Relaxed structures: IrIn2

Films of IrIn2 were cut with (100) or (101) faces. Each has the bulk's composition, and bare surfaces. The in-plane lattice was held at the bulk's, and all atoms relaxed.

The (100) surface of IrIn2 (I4/mcm), 12.8 Å film, relaxed in PBEsol:
24
Lattice="6.4234 0 0 0 5.7112 0 0 0 24.8472" pbc="T T F"
In 4.942 0 6.319
In 1.482 2.856 6.319
Ir 3.212 1.428 7.794
Ir 3.212 4.283 7.794
In 1.101 0 8.648
In 5.323 2.856 8.648
In 4.334 0 9.777
In 2.089 2.856 9.777
Ir 0 1.428 10.776
Ir 0 4.283 10.776
In 2.079 0 11.945
In 4.345 2.856 11.945
In 5.29 0 12.902
In 1.133 2.856 12.902
Ir 3.212 1.428 14.071
Ir 3.212 4.283 14.071
In 1.123 0 15.07
In 5.301 2.856 15.07
In 4.312 0 16.2
In 2.111 2.856 16.2
Ir 0 1.428 17.053
Ir 0 4.283 17.053
In 1.73 0 18.529
In 4.694 2.856 18.529

The (100) surface of IrIn2 (I4/mcm), 12.8 Å film, relaxed in r2SCAN:
24
Lattice="6.4418 0 0 0 5.807 0 0 0 24.8472" pbc="T T F"
In 4.559 0 5.976
In 1.882 2.903 5.976
Ir 3.221 1.452 7.759
Ir 3.221 4.355 7.759
In 1.169 0 8.687
In 5.273 2.903 8.687
In 4.441 0 9.662
In 2.001 2.903 9.662
Ir 0 1.452 10.786
Ir 0 4.355 10.786
In 2.024 0 11.988
In 4.418 2.903 11.988
In 5.245 0 12.86
In 1.197 2.903 12.86
Ir 3.221 1.452 14.061
Ir 3.221 4.355 14.061
In 1.22 0 15.185
In 5.221 2.903 15.185
In 4.39 0 16.16
In 2.052 2.903 16.16
Ir 0 1.452 17.088
Ir 0 4.355 17.088
In 1.338 0 18.871
In 5.103 2.903 18.871

The (101) surface of IrIn2 (I4/mcm), 12.8 Å film, relaxed in PBEsol:
18
Lattice="5.3651 0.0001 0 -1.52 5.1453 0 0 0 24.3351" pbc="T T F"
In 3.377 3.26 6.396
In 1.262 0.88 6.655
Ir 0.641 3.483 6.913
In 1.886 5.045 8.697
Ir 2.23 2.345 8.949
In -0.486 2.822 9.224
In 1.092 0.597 10.786
Ir 3.792 1.141 11.072
In 2.448 3.546 11.465
In -0.213 2.802 12.871
Ir 5.329 0.062 13.263
In 2.663 0.606 13.549
In 2.721 3.527 15.111
Ir 0.005 4.003 15.386
In 0.349 1.304 15.638
Ir 1.594 2.865 17.422
In 2.493 0.323 17.68
In 4.224 3.089 17.939
